Relaxed structures: Fe3Co4

In Fe3Co4, every Fe atom was replaced by Mn or Ni. Each began in the structure of Fe3Co4, and the atoms and the lattice relaxed within its symmetry.

Ni3Co4 (I4/mmm), spin-polarized, unstable to distortion according to a learned potential, relaxed in PBEsol (VASP):
{"group": "I4/mmm", "cell": {"a": 2.897, "c": 17.586}, "sites": [["Co", "4e", 0, 0, 0.2845], ["Co", "4e", 0, 0, 0.4285], ["Ni", "2a", 0, 0, 0], ["Ni", "4e", 0, 0, 0.1416]]}
